NdPt2Zn3 (P6/mmm)

NdPt2Zn3 was derived from CePd2Zn3 (P6/mmm) by replacing Pd by Pt, then replacing Ce by Nd.

Method
PBEsol: plane-wave DFT (VASP), gave the structure
PET-OMat-S: machine-learned potential, relaxed for itself
r2SCAN: meta-GGA DFT (VASP), relaxed for itself
rMS-RPBEl: meta-GGA DFT (VASP), at the PBEsol geometry

Computing times, on virtual CPUs of a shared Intel Xeon server
Method | k-points | One run
PBEsol (VASP) | 8×8×8 | 3.4 min on 2 CPUs
r2SCAN (VASP) | 8×8×8 | 4.4 min on 16 CPUs
rMS-RPBEl (VASP) | 8×8×8 | 7.2 min on 6 CPUs
PET-OMat-S | n/a | under 1 s on 1 CPU
One run is the wall time to compute the 6-atom cell from scratch, at fixed geometry with those k-points, plus any analysis of its bands, orbitals and charges, which differs between methods.

In a related crystal, the density of states at E_F still moved on a denser k-mesh. PBEsol: Without U the 4f levels lie too near the Fermi level. r2SCAN: Without U the 4f levels lie too near the Fermi level. rMS-RPBEl: Without U the 4f levels lie too near the Fermi level. rMS-RPBEl is a regularised meta-GGA “made simple”, meant for molecules on metals. The density of states is a broadened average over interpolated bands, and can be 20% or more from the value at the Fermi level itself. The spins were started parallel, and another order may lie lower.

Structure
Hexagonal, P6/mmm (No. 191), with a = 5.345 Å, c = 4.197 Å
Zn 3g (0, 1/2, 1/2)
Pt 2c (1/3, 2/3, 0)
Nd 1a (0, 0, 0)

Stability
At 0 K, PET-OMat-S finds no imaginary vibration in a supercell of 48 atoms.

Properties
Property | PBEsol | PET-OMat-S | r2SCAN | rMS-RPBEl
Formation energy (eV/atom) | −0.671 | −0.717 | −0.767 | n/a
Spin moment per atom (μB) | 0.59 | n/a | 0.57 | 0.58
Volume per atom (Å³) | 17.31 | 18.17 | 17.72 | n/a
Bulk modulus (GPa) | n/a | 110 | n/a | n/a
Density of states at E_F (states/eV per atom) | 1.37 | n/a | 0.86 | 0.93

It has no band gap in PBEsol, and the states at the Fermi level are mainly Nd f.